Computed properties of Cd2Mg6S5Se3 (P3m1)

Cd2Mg6S5Se3 was modelled from Cd2Zn6S5Se3 (P3m1; itself made from ZnS by substitution) by replacing Zn by Mg.

How was it computed?
PBEsol: plane-wave DFT (VASP), gave the structure
HSE06@PBE: hybrid DFT (GPAW), at the PBEsol geometry
PET-OMat-S: machine-learned potential, relaxed for itself

Computing times, on virtual CPUs of a shared server
Method | k-points | One run
PBEsol (VASP) | 8×8×1 | not given
HSE06@PBE (GPAW) | 5×5×1 | 7.1 min on 6 CPUs
PET-OMat-S | n/a | under 1 s on 1 CPU
One run is the wall time to compute the 16-atom cell from scratch, at fixed geometry with those k-points, plus any analysis of its bands, orbitals and charges, which differs between methods.

The formation energy's elemental references include the S8 molecule.

Where are the atoms?
The crystal is trigonal (P3m1). Its primitive cell in POSCAR format:
Cd2Mg6S5Se3
1.0
0 -3.5581 2.0543
0 3.5581 2.0543
-26.6646 0 0
S Mg Se Cd
5 6 3 2
Direct
0.6667 0.3333 0.972
0.6667 0.3333 0.3413
0.3333 0.6667 0.8532
0.3333 0.6667 0.4596
0 0 0.0915
0.3333 0.6667 0.7617
0.3333 0.6667 0.119
0 0 0.9996
0.6667 0.3333 0.8801
0.6667 0.3333 0.2498
0.3333 0.6667 0.3678
0 0 0.5903
0.3333 0.6667 0.2155
0.6667 0.3333 0.7279
0 0 0.4916
0.6667 0.3333 0.6294

What does the calculation predict?
Property | PBEsol | HSE06@PBE | PET-OMat-S
Band gap (eV) | 1.34 | 2.28 | n/a
Formation energy (eV/atom) | −1.152 | n/a | −1.174
Volume per atom (Å³) | 24.36 | n/a | 25.22
Bulk modulus (GPa) | n/a | n/a | 50

In PBEsol the gap is direct; the valence edge is mainly Se p.

What is known of its stability?
At 0 K, PET-OMat-S finds no imaginary vibration in a supercell of 64 atoms.